Relaxed structures: BaAgP

In BaAgP, every Ba atom was replaced by Ca or Sr. Each began in the structure of BaAgP, and the atoms and the lattice relaxed within its symmetry.

BaAgP (P63/mmc), relaxed in r2SCAN (our DFT code):
{"group": "P6_3/mmc", "cell": {"a": 4.502, "c": 8.947}, "sites": [["Ag", "2c", "1/3", "2/3", 0.25], ["Ba", "2a", 0, 0, 0], ["P", "2d", "1/3", "2/3", 0.75]]}

BaAgP (P63/mmc), relaxed in PBEsol+D3(BJ) (Quantum ESPRESSO):
{"group": "P6_3/mmc", "cell": {"a": 4.388, "c": 8.646}, "sites": [["Ag", "2c", "1/3", "2/3", 0.25], ["Ba", "2a", 0, 0, 0], ["P", "2d", "1/3", "2/3", 0.75]]}

BaAgP (P63/mmc), relaxed in revTPSS (VASP):
{"group": "P6_3/mmc", "cell": {"a": 4.49, "c": 8.802}, "sites": [["Ag", "2c", "1/3", "2/3", 0.25], ["Ba", "2a", 0, 0, 0], ["P", "2d", "1/3", "2/3", 0.75]]}

BaAgP (P63/mmc), relaxed in TM (VASP):
{"group": "P6_3/mmc", "cell": {"a": 4.478, "c": 8.755}, "sites": [["Ag", "2c", "1/3", "2/3", 0.25], ["Ba", "2a", 0, 0, 0], ["P", "2d", "1/3", "2/3", 0.75]]}

BaAgP (P63/mmc), relaxed in optB88-vdW (CP2K):
{"group": "P6_3/mmc", "cell": {"a": 4.565, "c": 8.949}, "sites": [["Ag", "2c", "1/3", "2/3", 0.25], ["Ba", "2a", 0, 0, 0], ["P", "2d", "1/3", "2/3", 0.75]]}

CaAgP (P63/mmc), relaxed in r2SCAN (our DFT code):
{"group": "P6_3/mmc", "cell": {"a": 4.323, "c": 7.724}, "sites": [["Ag", "2c", "1/3", "2/3", 0.25], ["Ca", "2a", 0, 0, 0], ["P", "2d", "1/3", "2/3", 0.75]]}

CaAgP (P63/mmc), relaxed in PBEsol (our DFT code):
{"group": "P6_3/mmc", "cell": {"a": 4.279, "c": 7.632}, "sites": [["Ag", "2c", "1/3", "2/3", 0.25], ["Ca", "2a", 0, 0, 0], ["P", "2d", "1/3", "2/3", 0.75]]}

CaAgP (P63/mmc), relaxed in PBEsol+D3(BJ) (Quantum ESPRESSO):
{"group": "P6_3/mmc", "cell": {"a": 4.242, "c": 7.356}, "sites": [["Ag", "2c", "1/3", "2/3", 0.25], ["Ca", "2a", 0, 0, 0], ["P", "2d", "1/3", "2/3", 0.75]]}

CaAgP (P63/mmc), relaxed in revTPSS (VASP):
{"group": "P6_3/mmc", "cell": {"a": 4.33, "c": 7.623}, "sites": [["Ag", "2c", "1/3", "2/3", 0.25], ["Ca", "2a", 0, 0, 0], ["P", "2d", "1/3", "2/3", 0.75]]}

CaAgP (P63/mmc), relaxed in TM (VASP):
{"group": "P6_3/mmc", "cell": {"a": 4.318, "c": 7.514}, "sites": [["Ag", "2c", "1/3", "2/3", 0.25], ["Ca", "2a", 0, 0, 0], ["P", "2d", "1/3", "2/3", 0.75]]}

CaAgP (P63/mmc), relaxed in optB88-vdW (CP2K):
{"group": "P6_3/mmc", "cell": {"a": 4.369, "c": 7.717}, "sites": [["Ag", "2c", "1/3", "2/3", 0.25], ["Ca", "2a", 0, 0, 0], ["P", "2d", "1/3", "2/3", 0.75]]}

SrAgP (P63/mmc), relaxed in r2SCAN (our DFT code):
{"group": "P6_3/mmc", "cell": {"a": 4.407, "c": 8.319}, "sites": [["Ag", "2c", "1/3", "2/3", 0.25], ["P", "2d", "1/3", "2/3", 0.75], ["Sr", "2a", 0, 0, 0]]}

SrAgP (P63/mmc), relaxed in PBEsol+D3(BJ) (Quantum ESPRESSO):
{"group": "P6_3/mmc", "cell": {"a": 4.312, "c": 7.982}, "sites": [["Ag", "2c", "1/3", "2/3", 0.25], ["P", "2d", "1/3", "2/3", 0.75], ["Sr", "2a", 0, 0, 0]]}

SrAgP (P63/mmc), relaxed in revTPSS (VASP):
{"group": "P6_3/mmc", "cell": {"a": 4.406, "c": 8.212}, "sites": [["Ag", "2c", "1/3", "2/3", 0.25], ["P", "2d", "1/3", "2/3", 0.75], ["Sr", "2a", 0, 0, 0]]}

SrAgP (P63/mmc), relaxed in TM (VASP):
{"group": "P6_3/mmc", "cell": {"a": 4.394, "c": 8.144}, "sites": [["Ag", "2c", "1/3", "2/3", 0.25], ["P", "2d", "1/3", "2/3", 0.75], ["Sr", "2a", 0, 0, 0]]}

SrAgP (P63/mmc), relaxed in optB88-vdW (CP2K):
{"group": "P6_3/mmc", "cell": {"a": 4.457, "c": 8.301}, "sites": [["Ag", "2c", "1/3", "2/3", 0.25], ["P", "2d", "1/3", "2/3", 0.75], ["Sr", "2a", 0, 0, 0]]}

SrAgP (P63/mmc), held on the lattice of BaAgP, relaxed in r2SCAN (our DFT code):
{"group": "P6_3/mmc", "cell": {"a": 4.501, "c": 8.947}, "sites": [["Ag", "2c", "1/3", "2/3", 0.25], ["P", "2d", "1/3", "2/3", 0.75], ["Sr", "2a", 0, 0, 0]]}

SrAgP (P63/mmc), held on the lattice of BaAgP, relaxed in PBEsol (our DFT code):
{"group": "P6_3/mmc", "cell": {"a": 4.431, "c": 8.835}, "sites": [["Ag", "2c", "1/3", "2/3", 0.25], ["P", "2d", "1/3", "2/3", 0.75], ["Sr", "2a", 0, 0, 0]]}

SrAgP (P63/mmc), held on the lattice of BaAgP, relaxed in PBEsol+D3(BJ) (Quantum ESPRESSO):
{"group": "P6_3/mmc", "cell": {"a": 4.388, "c": 8.647}, "sites": [["Ag", "2c", "1/3", "2/3", 0.25], ["P", "2d", "1/3", "2/3", 0.75], ["Sr", "2a", 0, 0, 0]]}

SrAgP (P63/mmc), held on the lattice of BaAgP, relaxed in revTPSS (VASP):
{"group": "P6_3/mmc", "cell": {"a": 4.49, "c": 8.802}, "sites": [["Ag", "2c", "1/3", "2/3", 0.25], ["P", "2d", "1/3", "2/3", 0.75], ["Sr", "2a", 0, 0, 0]]}

SrAgP (P63/mmc), held on the lattice of BaAgP, relaxed in TM (VASP):
{"group": "P6_3/mmc", "cell": {"a": 4.478, "c": 8.755}, "sites": [["Ag", "2c", "1/3", "2/3", 0.25], ["P", "2d", "1/3", "2/3", 0.75], ["Sr", "2a", 0, 0, 0]]}

SrAgP (P63/mmc), held on the lattice of BaAgP, relaxed in optB88-vdW (CP2K):
{"group": "P6_3/mmc", "cell": {"a": 4.565, "c": 8.949}, "sites": [["Ag", "2c", "1/3", "2/3", 0.25], ["P", "2d", "1/3", "2/3", 0.75], ["Sr", "2a", 0, 0, 0]]}
